Relaxed structures: MoTaTe4

One point defect at a time was put into MoTaTe4: Te vacancy (next to 3 Mo); Mo-on-Ta antisite. The perfect cell has 24 atoms. Its lattice was held, and the atoms relaxed.

A neutral Te vacancy (next to 3 Mo) in MoTaTe4 (P-6m2), 24-atom cell, relaxed in rev-vdW-DF2 (VASP) (doubtful: the cells may differ in a second way, such as a distortion that only some of them made, so their differences needn't come from the stated change):
{"group": "P3m1", "cell": {"a": 7.213, "c": 13.891}, "sites": [["Mo", "1c", "2/3", "1/3", 0.9989], ["Mo", "3d", 0.1615, 0.3229, 0.9999], ["Ta", "1a", 0, 0, 0.5004], ["Ta", "3d", 0.0202, 0.5101, 0.5003], ["Te", "1a", 0, 0, 0.8706], ["Te", "1c", "2/3", "1/3", 0.3738], ["Te", "1c", "2/3", "1/3", 0.6258], ["Te", "3d", 0.0066, 0.5033, 0.8728], ["Te", "3d", 0.1656, 0.3312, 0.6362], ["Te", "3d", 0.1658, 0.3316, 0.3637], ["Te", "3d", 0.5009, 0.0018, 0.1276]]}

A neutral Mo-on-Ta antisite in MoTaTe4 (P-6m2), 24-atom cell, relaxed in rev-vdW-DF2 (VASP) (doubtful: the cells may differ in a second way, such as a distortion that only some of them made, so their differences needn't come from the stated change):
{"group": "P-6m2", "cell": {"a": 7.213, "c": 13.891}, "sites": [["Mo", "1b", 0, 0, 0.5], ["Mo", "1e", "2/3", "1/3", 0], ["Mo", "3j", 0.1664, 0.3329, 0], ["Ta", "3k", 0.5089, 0.0178, 0.5], ["Te", "2g", 0, 0, 0.129], ["Te", "2i", "2/3", "1/3", 0.3587], ["Te", "6n", 0.0003, 0.5002, 0.1287], ["Te", "6n", 0.166, 0.3319, 0.3704]]}
